Relaxed structures: HfZrS4

Sheets with different numbers of (100) layers were taken from layered HfZrS4, stacked as in the bulk. Indices refer to the conventional cell of the ordered crystal (P21/m). On the hexagonal axes of the simpler crystal in which Zr and Hf aren't told apart, (100) is of the type {0001}. Each sheet stands free in vacuum, and its atoms and in-plane lattice relaxed.

HfZrS4 (P21/m), relaxed in PBE+D3(BJ) (VASP):
{"group": "P2_1/m", "cell": {"a": 5.735, "b": 3.618, "c": 12.523, "beta": 90.02}, "sites": [["Hf", "2e", 0.0005, 0.75, 0.6244], ["S", "2e", 0.2526, 0.75, 0.4581], ["S", "2e", 0.254, 0.25, 0.7063], ["S", "2e", 0.2542, 0.25, 0.2103], ["S", "2e", 0.2557, 0.75, 0.9586], ["Zr", "2e", 0.0005, 0.25, 0.8744]]}

A sheet of HfZrS4 (P21/m), 1 layer, relaxed in PBE+D3(BJ) (VASP):
12
Lattice="3.6316 0 0 0 12.5632 0 0 0 15.9331" pbc="T T F"
S 0.908 2.643 6.516
S 2.724 5.751 6.519
S 0.908 8.872 6.505
S 2.724 12.046 6.5
Zr 2.724 1.579 7.975
Hf 0.908 4.72 7.974
Hf 2.724 7.843 7.959
Zr 0.908 10.984 7.958
S 0.908 0.517 9.433
S 2.724 3.691 9.428
S 0.908 6.812 9.414
S 2.724 9.921 9.418

A sheet of HfZrS4 (P21/m), 2 layers, relaxed in PBE+D3(BJ) (VASP):
24
Lattice="3.6255 0 0 0 12.5418 0 0 0 21.6683" pbc="T T F"
S 0.906 2.636 6.496
S 2.719 5.743 6.498
S 0.906 8.859 6.49
S 2.719 12.024 6.487
Hf 2.719 7.83 7.944
Zr 0.906 10.966 7.95
Zr 2.719 1.576 7.96
Hf 0.906 4.711 7.953
S 0.906 0.519 9.42
S 2.719 3.686 9.408
S 0.906 6.797 9.396
S 2.719 9.902 9.407
S 2.719 12.025 12.248
S 0.906 2.642 12.262
S 2.719 5.746 12.273
S 0.906 8.857 12.26
Zr 2.719 1.578 13.719
Hf 0.906 4.714 13.724
Hf 2.719 7.832 13.715
Zr 0.906 10.967 13.708
S 0.906 0.52 15.181
S 2.719 3.685 15.178
S 0.906 6.801 15.17
S 2.719 9.908 15.172
